Relaxed structures: RuCo2Ni2

Biaxial strain was applied to RuCo2Ni2 in the (0001) plane. Positive strain is tensile. Indices refer to the conventional cell of the ordered crystal (R-3m). The atoms and the rest of the lattice relaxed, so that the only stress is the imposed one.

RuCo2Ni2 (R-3m), spin-polarized, relaxed in r2SCAN:
{"group": "R-3m", "cell": {"a": 2.536, "c": 30.679}, "sites": [["Co", "6c", 0, 0, 0.1986], ["Ni", "6c", 0, 0, 0.4025], ["Ru", "3a", 0, 0, 0]]}

RuCo2Ni2 (R-3m), spin-polarized, relaxed in PBEsol:
{"group": "R-3m", "cell": {"a": 2.522, "c": 30.399}, "sites": [["Co", "6c", 0, 0, 0.1984], ["Ni", "6c", 0, 0, 0.4024], ["Ru", "3a", 0, 0, 0]]}

RuCo2Ni2 (R-3m), spin-polarized, relaxed in HISS (doubtful):
{"group": "R-3m", "cell": {"a": 2.674, "c": 31.024}, "sites": [["Co", "6c", 0, 0, 0.1997], ["Ni", "6c", 0, 0, 0.4025], ["Ru", "3a", 0, 0, 0]]}

RuCo2Ni2 (R-3m), -0.8% biaxial strain in the (0001) plane, spin-polarized, relaxed in r2SCAN:
{"group": "R-3m", "cell": {"a": 2.516, "c": 30.826}, "sites": [["Co", "6c", 0, 0, 0.1986], ["Ni", "6c", 0, 0, 0.4025], ["Ru", "3a", 0, 0, 0]]}

RuCo2Ni2 (R-3m), -0.8% biaxial strain in the (0001) plane, spin-polarized, relaxed in PBEsol:
{"group": "R-3m", "cell": {"a": 2.502, "c": 30.542}, "sites": [["Co", "6c", 0, 0, 0.1984], ["Ni", "6c", 0, 0, 0.4025], ["Ru", "3a", 0, 0, 0]]}

RuCo2Ni2 (R-3m), -0.8% biaxial strain in the (0001) plane, spin-polarized, relaxed in HISS (doubtful):
{"group": "R-3m", "cell": {"a": 2.653, "c": 31.196}, "sites": [["Co", "6c", 0, 0, 0.1997], ["Ni", "6c", 0, 0, 0.4026], ["Ru", "3a", 0, 0, 0]]}

RuCo2Ni2 (R-3m), +0.8% biaxial strain in the (0001) plane, spin-polarized, relaxed in r2SCAN:
{"group": "R-3m", "cell": {"a": 2.556, "c": 30.529}, "sites": [["Co", "6c", 0, 0, 0.1986], ["Ni", "6c", 0, 0, 0.4025], ["Ru", "3a", 0, 0, 0]]}

RuCo2Ni2 (R-3m), +0.8% biaxial strain in the (0001) plane, spin-polarized, relaxed in PBEsol:
{"group": "R-3m", "cell": {"a": 2.542, "c": 30.254}, "sites": [["Co", "6c", 0, 0, 0.1984], ["Ni", "6c", 0, 0, 0.4024], ["Ru", "3a", 0, 0, 0]]}

RuCo2Ni2 (R-3m), +0.8% biaxial strain in the (0001) plane, spin-polarized, relaxed in HISS (doubtful):
{"group": "R-3m", "cell": {"a": 2.696, "c": 30.852}, "sites": [["Co", "6c", 0, 0, 0.1997], ["Ni", "6c", 0, 0, 0.4025], ["Ru", "3a", 0, 0, 0]]}

RuCo2Ni2 (R-3m), +1.6% biaxial strain in the (0001) plane, spin-polarized, relaxed in r2SCAN:
{"group": "R-3m", "cell": {"a": 2.576, "c": 30.378}, "sites": [["Co", "6c", 0, 0, 0.1986], ["Ni", "6c", 0, 0, 0.4025], ["Ru", "3a", 0, 0, 0]]}

RuCo2Ni2 (R-3m), +1.6% biaxial strain in the (0001) plane, spin-polarized, relaxed in PBEsol:
{"group": "R-3m", "cell": {"a": 2.562, "c": 30.11}, "sites": [["Co", "6c", 0, 0, 0.1984], ["Ni", "6c", 0, 0, 0.4024], ["Ru", "3a", 0, 0, 0]]}

RuCo2Ni2 (R-3m), +1.6% biaxial strain in the (0001) plane, spin-polarized, relaxed in HISS (doubtful):
{"group": "R-3m", "cell": {"a": 2.717, "c": 30.666}, "sites": [["Co", "6c", 0, 0, 0.1998], ["Ni", "6c", 0, 0, 0.4023], ["Ru", "3a", 0, 0, 0]]}

RuCo2Ni2 (R-3m), +1.6% biaxial strain in the (0001) plane, other dimensions held, spin-polarized, relaxed in r2SCAN:
{"group": "R-3m", "cell": {"a": 2.576, "c": 30.679}, "sites": [["Co", "6c", 0, 0, 0.1986], ["Ni", "6c", 0, 0, 0.4024], ["Ru", "3a", 0, 0, 0]]}

RuCo2Ni2 (R-3m), +1.6% biaxial strain in the (0001) plane, other dimensions held, spin-polarized, relaxed in PBEsol:
{"group": "R-3m", "cell": {"a": 2.562, "c": 30.399}, "sites": [["Co", "6c", 0, 0, 0.1984], ["Ni", "6c", 0, 0, 0.4023], ["Ru", "3a", 0, 0, 0]]}

RuCo2Ni2 (R-3m), +1.6% biaxial strain in the (0001) plane, other dimensions held, spin-polarized, relaxed in HISS (doubtful):
{"group": "R-3m", "cell": {"a": 2.717, "c": 31.003}, "sites": [["Co", "6c", 0, 0, 0.1997], ["Ni", "6c", 0, 0, 0.4023], ["Ru", "3a", 0, 0, 0]]}
